Relaxed structures: Ga6AlN2As5

A uniaxial stress strained Ga6AlN2As5 along [010]. Positive strain is tensile. Indices refer to the conventional cell of the ordered crystal (Cm). The atoms and the rest of the lattice relaxed, so that the only stress is the imposed one.

Ga6AlN2As5 (Cm), relaxed in HSE06 (VASP):
{"group": "Cm", "cell": {"a": 12.42, "b": 3.799, "c": 11.25, "beta": 94.94}, "sites": [["Al", "2a", 0.3449, 0.5, 0.3876], ["As", "2a", 0.0406, 0, 0.3632], ["As", "2a", 0.1046, 0.5, 0.6783], ["As", "2a", 0.1723, 0, 0.9965], ["As", "2a", 0.3245, 0, 0.5171], ["As", "2a", 0.3883, 0.5, 0.8404], ["Ga", "2a", 0.0956, 0.5, 0.2511], ["Ga", "2a", 0.1392, 0, 0.558], ["Ga", "2a", 0.201, 0.5, 0.8728], ["Ga", "2a", 0.3098, 0, 0.1652], ["Ga", "2a", 0.4199, 0, 0.7166], ["Ga", "2a", 0.4841, 0.5, 0.0416], ["N", "2a", 0.2621, 0.5, 0.2397], ["N", "2a", 0.463, 0, 0.1219]]}

Ga6AlN2As5 (Cm), -1.2% uniaxial strain along [010], relaxed in HSE06 (VASP):
{"group": "Cm", "cell": {"a": 12.432, "b": 3.753, "c": 11.307, "beta": 95.13}, "sites": [["Al", "2a", 0.3449, 0.5, 0.3877], ["As", "2a", 0.0404, 0, 0.3638], ["As", "2a", 0.1045, 0.5, 0.6787], ["As", "2a", 0.1723, 0, 0.9966], ["As", "2a", 0.3243, 0, 0.5178], ["As", "2a", 0.3883, 0.5, 0.8407], ["Ga", "2a", 0.0956, 0.5, 0.2509], ["Ga", "2a", 0.1393, 0, 0.5576], ["Ga", "2a", 0.2014, 0.5, 0.8721], ["Ga", "2a", 0.3097, 0, 0.1651], ["Ga", "2a", 0.4201, 0, 0.7162], ["Ga", "2a", 0.4843, 0.5, 0.0411], ["N", "2a", 0.2622, 0.5, 0.24], ["N", "2a", 0.4629, 0, 0.1218]]}

Ga6AlN2As5 (Cm), -1.2% uniaxial strain along [010], relaxed in PBEsol (VASP):
{"group": "Cm", "cell": {"a": 12.4, "b": 3.753, "c": 11.306, "beta": 95.09}, "sites": [["Al", "2a", 0.3444, 0.5, 0.3871], ["As", "2a", 0.0404, 0, 0.3632], ["As", "2a", 0.1046, 0.5, 0.6785], ["As", "2a", 0.1724, 0, 0.9967], ["As", "2a", 0.3248, 0, 0.5184], ["As", "2a", 0.3887, 0.5, 0.8414], ["Ga", "2a", 0.0961, 0.5, 0.2501], ["Ga", "2a", 0.139, 0, 0.5571], ["Ga", "2a", 0.201, 0.5, 0.8722], ["Ga", "2a", 0.3098, 0, 0.1654], ["Ga", "2a", 0.4198, 0, 0.7168], ["Ga", "2a", 0.4842, 0.5, 0.0422], ["N", "2a", 0.2616, 0.5, 0.2387], ["N", "2a", 0.4633, 0, 0.1222]]}

Ga6AlN2As5 (Cm), -1.2% uniaxial strain along [010], relaxed in r2SCAN (VASP):
{"group": "Cm", "cell": {"a": 12.431, "b": 3.757, "c": 11.307, "beta": 95.13}, "sites": [["Al", "2a", 0.345, 0.5, 0.388], ["As", "2a", 0.0404, 0, 0.3642], ["As", "2a", 0.1046, 0.5, 0.6788], ["As", "2a", 0.1724, 0, 0.996], ["As", "2a", 0.3243, 0, 0.518], ["As", "2a", 0.3884, 0.5, 0.8402], ["Ga", "2a", 0.095, 0.5, 0.2515], ["Ga", "2a", 0.1395, 0, 0.5579], ["Ga", "2a", 0.2016, 0.5, 0.8721], ["Ga", "2a", 0.3092, 0, 0.1648], ["Ga", "2a", 0.4202, 0, 0.7161], ["Ga", "2a", 0.4844, 0.5, 0.0403], ["N", "2a", 0.2621, 0.5, 0.2404], ["N", "2a", 0.463, 0, 0.1216]]}

Ga6AlN2As5 (Cm), -2.4% uniaxial strain along [010], relaxed in HSE06 (VASP):
{"group": "Cm", "cell": {"a": 12.445, "b": 3.708, "c": 11.365, "beta": 95.32}, "sites": [["Al", "2a", 0.3448, 0.5, 0.3877], ["As", "2a", 0.04, 0, 0.3644], ["As", "2a", 0.1044, 0.5, 0.6791], ["As", "2a", 0.1723, 0, 0.9967], ["As", "2a", 0.3241, 0, 0.5185], ["As", "2a", 0.3883, 0.5, 0.8409], ["Ga", "2a", 0.0955, 0.5, 0.2508], ["Ga", "2a", 0.1394, 0, 0.5571], ["Ga", "2a", 0.2017, 0.5, 0.8715], ["Ga", "2a", 0.3095, 0, 0.1649], ["Ga", "2a", 0.4203, 0, 0.7158], ["Ga", "2a", 0.4844, 0.5, 0.0406], ["N", "2a", 0.2623, 0.5, 0.2403], ["N", "2a", 0.4628, 0, 0.1217]]}

Ga6AlN2As5 (Cm), -2.4% uniaxial strain along [010], relaxed in PBEsol (VASP):
{"group": "Cm", "cell": {"a": 12.415, "b": 3.707, "c": 11.37, "beta": 95.3}, "sites": [["Al", "2a", 0.3443, 0.5, 0.3871], ["As", "2a", 0.04, 0, 0.3638], ["As", "2a", 0.1044, 0.5, 0.6789], ["As", "2a", 0.1724, 0, 0.9968], ["As", "2a", 0.3246, 0, 0.519], ["As", "2a", 0.3888, 0.5, 0.8417], ["Ga", "2a", 0.0959, 0.5, 0.25], ["Ga", "2a", 0.1391, 0, 0.5566], ["Ga", "2a", 0.2014, 0.5, 0.8715], ["Ga", "2a", 0.3097, 0, 0.1652], ["Ga", "2a", 0.4201, 0, 0.7164], ["Ga", "2a", 0.4845, 0.5, 0.0416], ["N", "2a", 0.2616, 0.5, 0.2391], ["N", "2a", 0.4632, 0, 0.1221]]}

Ga6AlN2As5 (Cm), -2.4% uniaxial strain along [010], relaxed in r2SCAN (VASP):
{"group": "Cm", "cell": {"a": 12.443, "b": 3.711, "c": 11.363, "beta": 95.32}, "sites": [["Al", "2a", 0.345, 0.5, 0.388], ["As", "2a", 0.0401, 0, 0.3649], ["As", "2a", 0.1044, 0.5, 0.6791], ["As", "2a", 0.1724, 0, 0.9961], ["As", "2a", 0.3241, 0, 0.5186], ["As", "2a", 0.3884, 0.5, 0.8405], ["Ga", "2a", 0.095, 0.5, 0.2515], ["Ga", "2a", 0.1396, 0, 0.5575], ["Ga", "2a", 0.2019, 0.5, 0.8713], ["Ga", "2a", 0.3091, 0, 0.1645], ["Ga", "2a", 0.4203, 0, 0.7157], ["Ga", "2a", 0.4846, 0.5, 0.04], ["N", "2a", 0.2622, 0.5, 0.2407], ["N", "2a", 0.4629, 0, 0.1216]]}

Ga6AlN2As5 (Cm), -3.6% uniaxial strain along [010], relaxed in HSE06 (VASP):
{"group": "Cm", "cell": {"a": 12.453, "b": 3.662, "c": 11.42, "beta": 95.5}, "sites": [["Al", "2a", 0.3448, 0.5, 0.3877], ["As", "2a", 0.0397, 0, 0.3649], ["As", "2a", 0.1043, 0.5, 0.6794], ["As", "2a", 0.1723, 0, 0.9969], ["As", "2a", 0.324, 0, 0.5191], ["As", "2a", 0.3884, 0.5, 0.8413], ["Ga", "2a", 0.0954, 0.5, 0.2505], ["Ga", "2a", 0.1395, 0, 0.5567], ["Ga", "2a", 0.202, 0.5, 0.8709], ["Ga", "2a", 0.3094, 0, 0.1648], ["Ga", "2a", 0.4205, 0, 0.7154], ["Ga", "2a", 0.4846, 0.5, 0.0401], ["N", "2a", 0.2624, 0.5, 0.2406], ["N", "2a", 0.4627, 0, 0.1217]]}

Ga6AlN2As5 (Cm), -3.6% uniaxial strain along [010], relaxed in PBEsol (VASP):
{"group": "Cm", "cell": {"a": 12.427, "b": 3.662, "c": 11.429, "beta": 95.48}, "sites": [["Al", "2a", 0.3443, 0.5, 0.3871], ["As", "2a", 0.0397, 0, 0.3645], ["As", "2a", 0.1043, 0.5, 0.6793], ["As", "2a", 0.1724, 0, 0.997], ["As", "2a", 0.3244, 0, 0.5197], ["As", "2a", 0.3888, 0.5, 0.842], ["Ga", "2a", 0.0958, 0.5, 0.2498], ["Ga", "2a", 0.1392, 0, 0.5561], ["Ga", "2a", 0.2017, 0.5, 0.8709], ["Ga", "2a", 0.3096, 0, 0.165], ["Ga", "2a", 0.4203, 0, 0.716], ["Ga", "2a", 0.4847, 0.5, 0.0411], ["N", "2a", 0.2617, 0.5, 0.2395], ["N", "2a", 0.463, 0, 0.1221]]}

Ga6AlN2As5 (Cm), -3.6% uniaxial strain along [010], relaxed in r2SCAN (VASP):
{"group": "Cm", "cell": {"a": 12.456, "b": 3.665, "c": 11.42, "beta": 95.51}, "sites": [["Al", "2a", 0.3449, 0.5, 0.388], ["As", "2a", 0.0397, 0, 0.3655], ["As", "2a", 0.1043, 0.5, 0.6794], ["As", "2a", 0.1724, 0, 0.9961], ["As", "2a", 0.3239, 0, 0.5193], ["As", "2a", 0.3886, 0.5, 0.8408], ["Ga", "2a", 0.0949, 0.5, 0.2515], ["Ga", "2a", 0.1396, 0, 0.5571], ["Ga", "2a", 0.2024, 0.5, 0.8706], ["Ga", "2a", 0.3089, 0, 0.1643], ["Ga", "2a", 0.4205, 0, 0.7152], ["Ga", "2a", 0.4849, 0.5, 0.0395], ["N", "2a", 0.2622, 0.5, 0.241], ["N", "2a", 0.4628, 0, 0.1216]]}

Ga6AlN2As5 (Cm), -3.6% uniaxial strain along [010], other dimensions held, relaxed in HSE06 (VASP):
{"group": "Cm", "cell": {"a": 12.416, "b": 3.662, "c": 11.242, "beta": 94.93}, "sites": [["Al", "2a", 0.3458, 0.5, 0.3874], ["As", "2a", 0.0404, 0, 0.3641], ["As", "2a", 0.1041, 0.5, 0.6794], ["As", "2a", 0.1714, 0, 0.998], ["As", "2a", 0.3246, 0, 0.519], ["As", "2a", 0.3877, 0.5, 0.8418], ["Ga", "2a", 0.0965, 0.5, 0.2494], ["Ga", "2a", 0.1398, 0, 0.5564], ["Ga", "2a", 0.2012, 0.5, 0.8714], ["Ga", "2a", 0.3094, 0, 0.1649], ["Ga", "2a", 0.4203, 0, 0.7158], ["Ga", "2a", 0.4837, 0.5, 0.0408], ["N", "2a", 0.2629, 0.5, 0.2399], ["N", "2a", 0.4623, 0, 0.1217]]}

Ga6AlN2As5 (Cm), -3.6% uniaxial strain along [010], other dimensions held, relaxed in PBEsol (VASP):
{"group": "Cm", "cell": {"a": 12.385, "b": 3.662, "c": 11.241, "beta": 94.88}, "sites": [["Al", "2a", 0.3453, 0.5, 0.3868], ["As", "2a", 0.0404, 0, 0.3636], ["As", "2a", 0.1042, 0.5, 0.6793], ["As", "2a", 0.1715, 0, 0.9982], ["As", "2a", 0.3251, 0, 0.5197], ["As", "2a", 0.388, 0.5, 0.8425], ["Ga", "2a", 0.0969, 0.5, 0.2485], ["Ga", "2a", 0.1396, 0, 0.5558], ["Ga", "2a", 0.2008, 0.5, 0.8715], ["Ga", "2a", 0.3096, 0, 0.1652], ["Ga", "2a", 0.4201, 0, 0.7164], ["Ga", "2a", 0.4836, 0.5, 0.0417], ["N", "2a", 0.2623, 0.5, 0.2387], ["N", "2a", 0.4627, 0, 0.1221]]}

Ga6AlN2As5 (Cm), -3.6% uniaxial strain along [010], other dimensions held, relaxed in r2SCAN (VASP):
{"group": "Cm", "cell": {"a": 12.419, "b": 3.665, "c": 11.249, "beta": 94.94}, "sites": [["Al", "2a", 0.3458, 0.5, 0.3878], ["As", "2a", 0.0404, 0, 0.3648], ["As", "2a", 0.1042, 0.5, 0.6794], ["As", "2a", 0.1716, 0, 0.9973], ["As", "2a", 0.3245, 0, 0.5192], ["As", "2a", 0.3877, 0.5, 0.8412], ["Ga", "2a", 0.0959, 0.5, 0.2502], ["Ga", "2a", 0.14, 0, 0.5568], ["Ga", "2a", 0.2014, 0.5, 0.8713], ["Ga", "2a", 0.309, 0, 0.1645], ["Ga", "2a", 0.4204, 0, 0.7156], ["Ga", "2a", 0.4839, 0.5, 0.0399], ["N", "2a", 0.2627, 0.5, 0.2404], ["N", "2a", 0.4625, 0, 0.1215]]}
